Relaxed structures: AlB3As4

Hydrostatic pressure was applied to AlB3As4. The atoms and the lattice relaxed at each pressure.

AlB3As4 (R3m), relaxed in AM05 (VASP):
{"group": "R3m", "cell": {"a": 3.506, "c": 35.398}, "sites": [["Al", "3a", 0, 0, 0.6887], ["As", "3a", 0, 0, 0.2465], ["As", "3a", 0, 0, 0.5026], ["As", "3a", 0, 0, 0.7585], ["As", "3a", 0, 0, 0.9901], ["B", "3a", 0, 0, 0.1879], ["B", "3a", 0, 0, 0.444], ["B", "3a", 0, 0, 0.9317]]}

AlB3As4 (R3m), at 5 GPa, relaxed in r2SCAN (our DFT code):
{"group": "R3m", "cell": {"a": 3.473, "c": 34.918}, "sites": [["Al", "3a", 0, 0, 0.3114], ["As", "3a", 0, 0, 0.0094], ["As", "3a", 0, 0, 0.2419], ["As", "3a", 0, 0, 0.4975], ["As", "3a", 0, 0, 0.7533], ["B", "3a", 0, 0, 0.0681], ["B", "3a", 0, 0, 0.5562], ["B", "3a", 0, 0, 0.8121]]}

AlB3As4 (R3m), at 5 GPa, relaxed in PBEsol (our DFT code):
{"group": "R3m", "cell": {"a": 3.436, "c": 35.084}, "sites": [["Al", "3a", 0, 0, 0.6896], ["As", "3a", 0, 0, 0.2462], ["As", "3a", 0, 0, 0.5026], ["As", "3a", 0, 0, 0.7587], ["As", "3a", 0, 0, 0.9895], ["B", "3a", 0, 0, 0.1879], ["B", "3a", 0, 0, 0.4442], ["B", "3a", 0, 0, 0.9314]]}

AlB3As4 (R3m), at 5 GPa, relaxed in AM05 (VASP):
{"group": "R3m", "cell": {"a": 3.44, "c": 35.139}, "sites": [["Al", "3a", 0, 0, 0.6896], ["As", "3a", 0, 0, 0.2462], ["As", "3a", 0, 0, 0.5026], ["As", "3a", 0, 0, 0.7587], ["As", "3a", 0, 0, 0.9895], ["B", "3a", 0, 0, 0.1879], ["B", "3a", 0, 0, 0.4442], ["B", "3a", 0, 0, 0.9313]]}

AlB3As4 (R3m), at 10 GPa, relaxed in r2SCAN (our DFT code):
{"group": "R3m", "cell": {"a": 3.428, "c": 34.587}, "sites": [["Al", "3a", 0, 0, 0.6889], ["As", "3a", 0, 0, 0.2466], ["As", "3a", 0, 0, 0.5025], ["As", "3a", 0, 0, 0.7582], ["As", "3a", 0, 0, 0.9903], ["B", "3a", 0, 0, 0.1879], ["B", "3a", 0, 0, 0.4438], ["B", "3a", 0, 0, 0.9318]]}

AlB3As4 (R3m), at 10 GPa, relaxed in PBEsol (our DFT code):
{"group": "R3m", "cell": {"a": 3.388, "c": 34.796}, "sites": [["Al", "3a", 0, 0, 0.31], ["As", "3a", 0, 0, 0.0108], ["As", "3a", 0, 0, 0.2412], ["As", "3a", 0, 0, 0.4974], ["As", "3a", 0, 0, 0.7539], ["B", "3a", 0, 0, 0.0688], ["B", "3a", 0, 0, 0.5557], ["B", "3a", 0, 0, 0.8121]]}

AlB3As4 (R3m), at 10 GPa, relaxed in AM05 (VASP):
{"group": "R3m", "cell": {"a": 3.391, "c": 34.851}, "sites": [["Al", "3a", 0, 0, 0.6901], ["As", "3a", 0, 0, 0.2461], ["As", "3a", 0, 0, 0.5026], ["As", "3a", 0, 0, 0.7588], ["As", "3a", 0, 0, 0.9892], ["B", "3a", 0, 0, 0.1879], ["B", "3a", 0, 0, 0.4443], ["B", "3a", 0, 0, 0.9312]]}

AlB3As4 (R3m), at 20 GPa, relaxed in r2SCAN (our DFT code):
{"group": "R3m", "cell": {"a": 3.343, "c": 34.161}, "sites": [["Al", "3a", 0, 0, 0.6899], ["As", "3a", 0, 0, 0.2463], ["As", "3a", 0, 0, 0.5025], ["As", "3a", 0, 0, 0.7584], ["As", "3a", 0, 0, 0.9896], ["B", "3a", 0, 0, 0.1878], ["B", "3a", 0, 0, 0.444], ["B", "3a", 0, 0, 0.9314]]}

AlB3As4 (R3m), at 20 GPa, relaxed in PBEsol (our DFT code):
{"group": "R3m", "cell": {"a": 3.303, "c": 34.401}, "sites": [["Al", "3a", 0, 0, 0.691], ["As", "3a", 0, 0, 0.2458], ["As", "3a", 0, 0, 0.5025], ["As", "3a", 0, 0, 0.759], ["As", "3a", 0, 0, 0.9885], ["B", "3a", 0, 0, 0.1878], ["B", "3a", 0, 0, 0.4445], ["B", "3a", 0, 0, 0.9309]]}

AlB3As4 (R3m), at 20 GPa, relaxed in AM05 (VASP):
{"group": "R3m", "cell": {"a": 3.297, "c": 34.585}, "sites": [["Al", "3a", 0, 0, 0.6914], ["As", "3a", 0, 0, 0.2456], ["As", "3a", 0, 0, 0.5025], ["As", "3a", 0, 0, 0.7591], ["As", "3a", 0, 0, 0.9881], ["B", "3a", 0, 0, 0.1879], ["B", "3a", 0, 0, 0.4447], ["B", "3a", 0, 0, 0.9308]]}
